Relaxed structures: ZrWCoSi2

Films of ZrWCoSi2 with (100) faces were cut to different thicknesses. Each has the bulk's composition, and bare surfaces. The in-plane lattice was held at the bulk's, and all atoms relaxed.

The (100) surface of ZrWCoSi2 (I-4m2), 3.7 Å film, spin-polarized, relaxed in PBEsol:
10
Lattice="10.7236 0 0 0 3.7305 0 0 0 14.8657" pbc="T T F"
Si 1.008 1.865 5.907
W 2.64 0 6.392
Si 9.386 1.865 6.402
Co 8.105 0 7.088
Zr 5.671 1.865 7.11
Zr 0.309 0 7.756
Co 2.744 1.865 7.778
Si 4.024 0 8.463
W 8.001 1.865 8.474
Si 6.369 0 8.959

The (100) surface of ZrWCoSi2 (I-4m2), 5.6 Å film, spin-polarized, relaxed in PBEsol:
15
Lattice="10.7236 0 0 0 3.7305 0 0 0 16.7315" pbc="T T F"
W 2.838 0 6.22
Si 9.601 1.865 6.416
Si 1.251 1.865 6.491
Zr 5.065 1.865 6.728
Co 8.226 0 6.794
Zr 0.165 0 8.366
Si 3.886 0 8.366
Si 6.377 0 8.366
Co 2.609 1.865 8.366
W 8.066 1.865 8.366
Co 8.226 0 9.938
Zr 5.065 1.865 10.004
Si 1.251 1.865 10.24
Si 9.601 1.865 10.316
W 2.838 0 10.512

The (100) surface of ZrWCoSi2 (I-4m2), 7.5 Å film, spin-polarized, relaxed in PBEsol:
20
Lattice="10.7236 0 0 0 3.7305 0 0 0 18.5972" pbc="T T F"
Si 9.694 1.865 6.247
W 2.883 0 6.343
Si 1.3 1.865 6.534
Co 8.306 0 6.634
Zr 5.046 1.865 6.811
W 8.004 1.865 8.06
Zr 0.011 0 8.32
Si 6.417 0 8.388
Si 3.976 0 8.518
Co 2.62 1.865 8.465
Co 7.982 0 10.132
Si 9.338 1.865 10.079
Si 1.056 1.865 10.21
Zr 5.372 1.865 10.277
W 2.642 0 10.538
Zr 10.408 0 11.786
Co 2.944 1.865 11.964
Si 6.661 0 12.064
Si 4.332 0 12.35
W 8.244 1.865 12.255
